Relaxed structures: Ru8BeSn15

A second Be atom was put on Sn sites at different distances from the first, in Be-doped RuSn2. All runs used one cell of 24 atoms, in which the atoms and the lattice relaxed.

Ru8BeSn15 (Imm2), relaxed in r2SCAN:
{"group": "Imm2", "cell": {"a": 8.927, "b": 11.54, "c": 9.007}, "sites": [["Be", "2b", 0, 0.5, 0.238], ["Ru", "8e", 0.2442, 0.3781, 0.2481], ["Ru", "8e", 0.247, 0.3736, 0.7486], ["Sn", "2a", 0, 0, 0.1665], ["Sn", "2a", 0, 0, 0.8368], ["Sn", "2b", 0, 0.5, 0.8067], ["Sn", "4c", 0.1655, 0.5, 0.4979], ["Sn", "4c", 0.1711, 0, 0.4997], ["Sn", "4d", 0, 0.2422, 0.6577], ["Sn", "4d", 0, 0.2544, 0.3311], ["Sn", "8e", 0.1626, 0.2503, 0.9981]]}

Ru8BeSn15 (Imm2), relaxed in PBEsol:
{"group": "Imm2", "cell": {"a": 8.893, "b": 11.406, "c": 8.968}, "sites": [["Be", "2b", 0, 0.5, 0.2276], ["Ru", "8e", 0.244, 0.3784, 0.2477], ["Ru", "8e", 0.2476, 0.3738, 0.7482], ["Sn", "2a", 0, 0, 0.1647], ["Sn", "2a", 0, 0, 0.8369], ["Sn", "2b", 0, 0.5, 0.8207], ["Sn", "4c", 0.1632, 0.5, 0.4989], ["Sn", "4c", 0.1693, 0, 0.4993], ["Sn", "4d", 0, 0.244, 0.6578], ["Sn", "4d", 0, 0.2541, 0.3315], ["Sn", "8e", 0.1623, 0.2501, 0.9979]]}

Ru4BeSn7 (Cm), close pair, relaxed in r2SCAN:
{"group": "Cm", "cell": {"a": 12.558, "b": 11.549, "c": 8.866, "beta": 134.57}, "sites": [["Be", "2a", 0.2523, 0.5, 0.7321], ["Be", "2a", 0.4972, 0, 0.2534], ["Ru", "4b", 0.0071, 0.3829, 0.4948], ["Ru", "4b", 0.4935, 0.3731, 0.4983], ["Ru", "4b", 0.495, 0.3749, 0.9917], ["Ru", "4b", 0.4994, 0.1232, 0.0049], ["Sn", "2a", 0.0309, 0, 0.7845], ["Sn", "2a", 0.0856, 0.5, 0.8314], ["Sn", "2a", 0.2446, 0.5, 0.2969], ["Sn", "2a", 0.2493, 0, 0.6777], ["Sn", "2a", 0.2503, 0, 0.3291], ["Sn", "2a", 0.4198, 0.5, 0.1666], ["Sn", "4b", 0.0843, 0.2544, 0.3328], ["Sn", "4b", 0.2468, 0.2557, 0.8277], ["Sn", "4b", 0.2501, 0.2411, 0.1569], ["Sn", "4b", 0.4088, 0.2397, 0.6571]]}

Ru4BeSn7 (Cm), close pair, relaxed in PBEsol:
{"group": "Cm", "cell": {"a": 12.506, "b": 11.425, "c": 8.833, "beta": 134.66}, "sites": [["Be", "2a", 0.2518, 0.5, 0.7202], ["Be", "2a", 0.492, 0, 0.2468], ["Ru", "4b", 0.0063, 0.3829, 0.4936], ["Ru", "4b", 0.4943, 0.373, 0.498], ["Ru", "4b", 0.4946, 0.3754, 0.9906], ["Ru", "4b", 0.4988, 0.1228, 0.0051], ["Sn", "2a", 0.0427, 0, 0.7949], ["Sn", "2a", 0.0874, 0.5, 0.8348], ["Sn", "2a", 0.2454, 0.5, 0.3128], ["Sn", "2a", 0.2489, 0, 0.6741], ["Sn", "2a", 0.25, 0, 0.33], ["Sn", "2a", 0.4162, 0.5, 0.1639], ["Sn", "4b", 0.0841, 0.2532, 0.3325], ["Sn", "4b", 0.2468, 0.2559, 0.8281], ["Sn", "4b", 0.2492, 0.2434, 0.1562], ["Sn", "4b", 0.4088, 0.2406, 0.657]]}

Ru4BeSn7 (Cm), middle pair, relaxed in r2SCAN:
{"group": "Cm", "cell": {"a": 12.557, "b": 11.549, "c": 8.866, "beta": 134.57}, "sites": [["Be", "2a", 0.2523, 0, 0.7321], ["Be", "2a", 0.4972, 0.5, 0.2535], ["Ru", "4b", 0.0071, 0.1171, 0.4948], ["Ru", "4b", 0.4935, 0.1269, 0.4983], ["Ru", "4b", 0.495, 0.1251, 0.9917], ["Ru", "4b", 0.4994, 0.3768, 0.0049], ["Sn", "2a", 0.0308, 0.5, 0.7844], ["Sn", "2a", 0.0856, 0, 0.8313], ["Sn", "2a", 0.2446, 0, 0.2969], ["Sn", "2a", 0.2493, 0.5, 0.6776], ["Sn", "2a", 0.2503, 0.5, 0.3291], ["Sn", "2a", 0.4198, 0, 0.1666], ["Sn", "4b", 0.0843, 0.2456, 0.3328], ["Sn", "4b", 0.2468, 0.2443, 0.8277], ["Sn", "4b", 0.2501, 0.2589, 0.1569], ["Sn", "4b", 0.4088, 0.2603, 0.6572]]}

Ru4BeSn7 (Cm), middle pair, relaxed in PBEsol:
{"group": "Cm", "cell": {"a": 12.506, "b": 11.425, "c": 8.832, "beta": 134.66}, "sites": [["Be", "2a", 0.2519, 0, 0.7204], ["Be", "2a", 0.492, 0.5, 0.2466], ["Ru", "4b", 0.0063, 0.117, 0.4936], ["Ru", "4b", 0.4943, 0.1269, 0.498], ["Ru", "4b", 0.4945, 0.1247, 0.9906], ["Ru", "4b", 0.4988, 0.3772, 0.0051], ["Sn", "2a", 0.0426, 0.5, 0.7949], ["Sn", "2a", 0.0874, 0, 0.8348], ["Sn", "2a", 0.2453, 0, 0.3128], ["Sn", "2a", 0.249, 0.5, 0.6742], ["Sn", "2a", 0.25, 0.5, 0.33], ["Sn", "2a", 0.4162, 0, 0.1639], ["Sn", "4b", 0.0841, 0.2468, 0.3326], ["Sn", "4b", 0.2468, 0.2441, 0.828], ["Sn", "4b", 0.2493, 0.2567, 0.1563], ["Sn", "4b", 0.4088, 0.2594, 0.657]]}

Ru4BeSn7 (Imma), far pair, relaxed in r2SCAN:
{"group": "Imma", "cell": {"a": 8.836, "b": 11.535, "c": 9.008}, "sites": [["Be", "4e", 0, 0.25, 0.2445], ["Ru", "8g", 0.25, 0.1223, 0.75], ["Ru", "8g", 0.25, 0.1307, 0.25], ["Sn", "4e", 0, 0.25, 0.7977], ["Sn", "8f", 0.1614, 0, 0], ["Sn", "8h", 0, 0.0123, 0.3367], ["Sn", "8i", 0.1765, 0.25, 0.4982]]}

Ru4BeSn7 (Imma), far pair, relaxed in PBEsol:
{"group": "Imma", "cell": {"a": 8.797, "b": 11.377, "c": 8.964}, "sites": [["Be", "4e", 0, 0.25, 0.7303], ["Ru", "8g", 0.25, 0.1227, 0.25], ["Ru", "8g", 0.25, 0.1312, 0.75], ["Sn", "4e", 0, 0.25, 0.3182], ["Sn", "8f", 0.1612, 0, 0.5], ["Sn", "8h", 0, 0.0102, 0.8364], ["Sn", "8i", 0.1705, 0.25, 0]]}
